Relaxed structures: RhCu2In

In RhCu2In, one In atom in 8 was replaced by Ge or Hg. All runs used one cell of 32 atoms, in which the atoms and the lattice relaxed.

Ge substituting for In in RhCu2In (P4/mmm), 1 in 8, relaxed in r2SCAN:
{"group": "I4/mmm", "cell": {"a": 10.656, "c": 7.902}, "sites": [["Cu", "16k", 0.125, 0.375, 0.25], ["Cu", "16m", 0.1235, 0.1235, 0.25], ["Ge", "2a", 0, 0, 0], ["In", "2b", 0, 0, 0.5], ["In", "4c", 0, 0.5, 0], ["In", "8h", 0.2493, 0.2493, 0.5], ["Rh", "8i", 0, 0.237, 0], ["Rh", "8j", 0, 0.25, 0.5]]}

Ge substituting for In in RhCu2In (P4/mmm), 1 in 8, relaxed in PBEsol:
{"group": "I4/mmm", "cell": {"a": 10.623, "c": 7.831}, "sites": [["Cu", "16k", 0.125, 0.375, 0.25], ["Cu", "16m", 0.1235, 0.1235, 0.2499], ["Ge", "2a", 0, 0, 0], ["In", "2b", 0, 0, 0.5], ["In", "4c", 0, 0.5, 0], ["In", "8h", 0.2494, 0.2494, 0.5], ["Rh", "8i", 0, 0.2378, 0], ["Rh", "8j", 0, 0.2501, 0.5]]}

Ge substituting for In in RhCu2In (P4/mmm), 1 in 8, relaxed in HSE06:
{"group": "I4/mmm", "cell": {"a": 10.648, "c": 8.032}, "sites": [["Cu", "16k", 0.1249, 0.3751, 0.25], ["Cu", "16m", 0.1238, 0.1238, 0.2507], ["Ge", "2a", 0, 0, 0], ["In", "2b", 0, 0, 0.5], ["In", "4c", 0, 0.5, 0], ["In", "8h", 0.2494, 0.2494, 0.5], ["Rh", "8i", 0, 0.2347, 0], ["Rh", "8j", 0, 0.25, 0.5]]}

Hg substituting for In in RhCu2In (P4/mmm), 1 in 8, relaxed in r2SCAN:
{"group": "I4/mmm", "cell": {"a": 10.755, "c": 7.854}, "sites": [["Cu", "16k", 0.1252, 0.3748, 0.25], ["Cu", "16m", 0.1251, 0.1251, 0.2487], ["Hg", "2a", 0, 0, 0], ["In", "2b", 0, 0, 0.5], ["In", "4c", 0, 0.5, 0], ["In", "8h", 0.2499, 0.2499, 0.5], ["Rh", "8i", 0, 0.2532, 0], ["Rh", "8j", 0, 0.2494, 0.5]]}

Hg substituting for In in RhCu2In (P4/mmm), 1 in 8, relaxed in PBEsol:
{"group": "I4/mmm", "cell": {"a": 10.715, "c": 7.789}, "sites": [["Cu", "16k", 0.1252, 0.3748, 0.25], ["Cu", "16m", 0.125, 0.125, 0.2486], ["Hg", "2a", 0, 0, 0], ["In", "2b", 0, 0, 0.5], ["In", "4c", 0, 0.5, 0], ["In", "8h", 0.2499, 0.2499, 0.5], ["Rh", "8i", 0, 0.2528, 0], ["Rh", "8j", 0, 0.2495, 0.5]]}

Hg substituting for In in RhCu2In (P4/mmm), 1 in 8, relaxed in HSE06:
{"group": "I4/mmm", "cell": {"a": 10.76, "c": 7.967}, "sites": [["Cu", "16k", 0.1252, 0.3748, 0.25], ["Cu", "16m", 0.125, 0.125, 0.2484], ["Hg", "2a", 0, 0, 0], ["In", "2b", 0, 0, 0.5], ["In", "4c", 0, 0.5, 0], ["In", "8h", 0.25, 0.25, 0.5], ["Rh", "8i", 0, 0.2538, 0], ["Rh", "8j", 0, 0.2494, 0.5]]}
